Relaxed structures: TaMoB2

In TaMoB2, every Ta atom was replaced by Nb or Hf. Each began in the structure of TaMoB2, and the atoms and the lattice relaxed within its symmetry.

TaMoB2 (Amm2), relaxed in r2SCAN (our DFT code):
{"group": "Amm2", "cell": {"a": 3.117, "b": 3.227, "c": 8.553}, "sites": [["B", "2a", 0, 0, 0.2936], ["B", "2b", 0.5, 0, 0.4131], ["Mo", "2b", 0.5, 0, 0.7093], ["Ta", "2a", 0, 0, 0.0001]]}

TaMoB2 (Amm2), relaxed in PBEsol (our DFT code):
{"group": "Amm2", "cell": {"a": 3.103, "b": 3.212, "c": 8.523}, "sites": [["B", "2a", 0, 0, 0.2934], ["B", "2b", 0.5, 0, 0.4131], ["Mo", "2b", 0.5, 0, 0.7092], ["Ta", "2a", 0, 0, 0.0003]]}

TaMoB2 (Amm2), relaxed in LDA (GPAW):
{"group": "Amm2", "cell": {"a": 3.08, "b": 3.19, "c": 8.47}, "sites": [["B", "2a", 0, 0, 0.2938], ["B", "2b", 0.5, 0, 0.4126], ["Mo", "2b", 0.5, 0, 0.7092], ["Ta", "2a", 0, 0, 0.0004]]}

TaMoB2 (Amm2), relaxed in OFR2 (VASP):
{"group": "Amm2", "cell": {"a": 3.115, "b": 3.222, "c": 8.537}, "sites": [["B", "2a", 0, 0, 0.2928], ["B", "2b", 0.5, 0, 0.4139], ["Mo", "2b", 0.5, 0, 0.7091], ["Ta", "2a", 0, 0, 0.0002]]}

TaMoB2 (Amm2), relaxed in r2SCAN+SOC (our DFT code):
{"group": "Amm2", "cell": {"a": 3.116, "b": 3.227, "c": 8.549}, "sites": [["B", "2a", 0, 0, 0.2936], ["B", "2b", 0.5, 0, 0.4132], ["Mo", "2b", 0.5, 0, 0.7093], ["Ta", "2a", 0, 0, 0]]}

TaMoB2 (Amm2), relaxed in HSE06 (our DFT code):
{"group": "Amm2", "cell": {"a": 3.119, "b": 3.211, "c": 8.515}, "sites": [["B", "2a", 0, 0, 0.293], ["B", "2b", 0.5, 0, 0.4131], ["Mo", "2b", 0.5, 0, 0.7096], ["Ta", "2a", 0, 0, 0.0003]]}

TaMoB2 (Amm2), relaxed in HSE03 (our DFT code):
{"group": "Amm2", "cell": {"a": 3.118, "b": 3.213, "c": 8.522}, "sites": [["B", "2a", 0, 0, 0.2931], ["B", "2b", 0.5, 0, 0.413], ["Mo", "2b", 0.5, 0, 0.7096], ["Ta", "2a", 0, 0, 0.0003]]}

TaMoB2 (Amm2), relaxed in optB88-vdW (CP2K):
{"group": "Amm2", "cell": {"a": 3.121, "b": 3.246, "c": 8.589}, "sites": [["B", "2a", 0, 0, 0.2942], ["B", "2b", 0.5, 0, 0.4133], ["Mo", "2b", 0.5, 0, 0.7084], ["Ta", "2a", 0, 0, 0.0001]]}

NbMoB2 (Amm2), relaxed in r2SCAN+SOC (our DFT code):
{"group": "Amm2", "cell": {"a": 3.119, "b": 3.228, "c": 8.604}, "sites": [["B", "2a", 0, 0, 0.294], ["B", "2b", 0.5, 0, 0.4112], ["Mo", "2b", 0.5, 0, 0.7102], ["Nb", "2a", 0, 0, 0.0006]]}

NbMoB2 (Amm2), relaxed in HSE06 (our DFT code):
{"group": "Amm2", "cell": {"a": 3.119, "b": 3.207, "c": 8.541}, "sites": [["B", "2a", 0, 0, 0.2934], ["B", "2b", 0.5, 0, 0.4119], ["Mo", "2b", 0.5, 0, 0.7102], ["Nb", "2a", 0, 0, 0.0006]]}

NbMoB2 (Amm2), relaxed in HSE03 (our DFT code):
{"group": "Amm2", "cell": {"a": 3.118, "b": 3.209, "c": 8.551}, "sites": [["B", "2a", 0, 0, 0.2935], ["B", "2b", 0.5, 0, 0.4117], ["Mo", "2b", 0.5, 0, 0.7102], ["Nb", "2a", 0, 0, 0.0006]]}

NbMoB2 (Amm2), relaxed in optB88-vdW (CP2K):
{"group": "Amm2", "cell": {"a": 3.124, "b": 3.247, "c": 8.638}, "sites": [["B", "2a", 0, 0, 0.2945], ["B", "2b", 0.5, 0, 0.411], ["Mo", "2b", 0.5, 0, 0.7096], ["Nb", "2a", 0, 0, 0.0009]]}

HfMoB2 (Amm2), relaxed in PBEsol (our DFT code):
{"group": "Amm2", "cell": {"a": 3.148, "b": 3.246, "c": 8.785}, "sites": [["B", "2a", 0, 0, 0.294], ["B", "2b", 0.5, 0, 0.4039], ["Hf", "2a", 0, 0, 0.0043], ["Mo", "2b", 0.5, 0, 0.7139]]}

HfMoB2 (Amm2), relaxed in LDA (GPAW):
{"group": "Amm2", "cell": {"a": 3.124, "b": 3.225, "c": 8.732}, "sites": [["B", "2a", 0, 0, 0.2945], ["B", "2b", 0.5, 0, 0.4031], ["Hf", "2a", 0, 0, 0.0045], ["Mo", "2b", 0.5, 0, 0.7139]]}

HfMoB2 (Amm2), relaxed in OFR2 (VASP):
{"group": "Amm2", "cell": {"a": 3.16, "b": 3.257, "c": 8.792}, "sites": [["B", "2a", 0, 0, 0.2934], ["B", "2b", 0.5, 0, 0.4049], ["Hf", "2a", 0, 0, 0.0043], ["Mo", "2b", 0.5, 0, 0.7134]]}

HfMoB2 (Amm2), relaxed in r2SCAN+SOC (our DFT code):
{"group": "Amm2", "cell": {"a": 3.161, "b": 3.264, "c": 8.831}, "sites": [["B", "2a", 0, 0, 0.2942], ["B", "2b", 0.5, 0, 0.4036], ["Hf", "2a", 0, 0, 0.0041], ["Mo", "2b", 0.5, 0, 0.7141]]}

HfMoB2 (Amm2), relaxed in HSE06 (our DFT code):
{"group": "Amm2", "cell": {"a": 3.16, "b": 3.251, "c": 8.825}, "sites": [["B", "2a", 0, 0, 0.2938], ["B", "2b", 0.5, 0, 0.4028], ["Hf", "2a", 0, 0, 0.0044], ["Mo", "2b", 0.5, 0, 0.715]]}

HfMoB2 (Amm2), relaxed in HSE03 (our DFT code):
{"group": "Amm2", "cell": {"a": 3.16, "b": 3.254, "c": 8.83}, "sites": [["B", "2a", 0, 0, 0.2939], ["B", "2b", 0.5, 0, 0.4027], ["Hf", "2a", 0, 0, 0.0044], ["Mo", "2b", 0.5, 0, 0.7149]]}

HfMoB2 (Amm2), relaxed in optB88-vdW (CP2K):
{"group": "Amm2", "cell": {"a": 3.166, "b": 3.283, "c": 8.848}, "sites": [["B", "2a", 0, 0, 0.2947], ["B", "2b", 0.5, 0, 0.4039], ["Hf", "2a", 0, 0, 0.0043], ["Mo", "2b", 0.5, 0, 0.7131]]}

HfMoB2 (Amm2), held on the lattice of TaMoB2, relaxed in r2SCAN (our DFT code):
{"group": "Amm2", "cell": {"a": 3.117, "b": 3.227, "c": 8.553}, "sites": [["B", "2a", 0, 0, 0.2933], ["B", "2b", 0.5, 0, 0.4064], ["Hf", "2a", 0, 0, 0.004], ["Mo", "2b", 0.5, 0, 0.7123]]}

HfMoB2 (Amm2), held on the lattice of TaMoB2, relaxed in PBEsol (our DFT code):
{"group": "Amm2", "cell": {"a": 3.103, "b": 3.212, "c": 8.523}, "sites": [["B", "2a", 0, 0, 0.2931], ["B", "2b", 0.5, 0, 0.4066], ["Hf", "2a", 0, 0, 0.0041], ["Mo", "2b", 0.5, 0, 0.7121]]}

HfMoB2 (Amm2), held on the lattice of TaMoB2, relaxed in r2SCAN+SOC (our DFT code):
{"group": "Amm2", "cell": {"a": 3.116, "b": 3.227, "c": 8.549}, "sites": [["B", "2a", 0, 0, 0.2933], ["B", "2b", 0.5, 0, 0.4066], ["Hf", "2a", 0, 0, 0.0039], ["Mo", "2b", 0.5, 0, 0.7122]]}

HfMoB2 (Amm2), held on the lattice of TaMoB2, relaxed in HSE06 (our DFT code):
{"group": "Amm2", "cell": {"a": 3.119, "b": 3.211, "c": 8.515}, "sites": [["B", "2a", 0, 0, 0.2928], ["B", "2b", 0.5, 0, 0.4061], ["Hf", "2a", 0, 0, 0.0042], ["Mo", "2b", 0.5, 0, 0.7129]]}

HfMoB2 (Amm2), held on the lattice of TaMoB2, relaxed in HSE03 (our DFT code):
{"group": "Amm2", "cell": {"a": 3.118, "b": 3.213, "c": 8.522}, "sites": [["B", "2a", 0, 0, 0.2929], ["B", "2b", 0.5, 0, 0.406], ["Hf", "2a", 0, 0, 0.0042], ["Mo", "2b", 0.5, 0, 0.7129]]}

HfMoB2 (Amm2), held on the lattice of TaMoB2, relaxed in optB88-vdW (CP2K):
{"group": "Amm2", "cell": {"a": 3.121, "b": 3.246, "c": 8.589}, "sites": [["B", "2a", 0, 0, 0.2938], ["B", "2b", 0.5, 0, 0.4064], ["Hf", "2a", 0, 0, 0.0042], ["Mo", "2b", 0.5, 0, 0.7116]]}
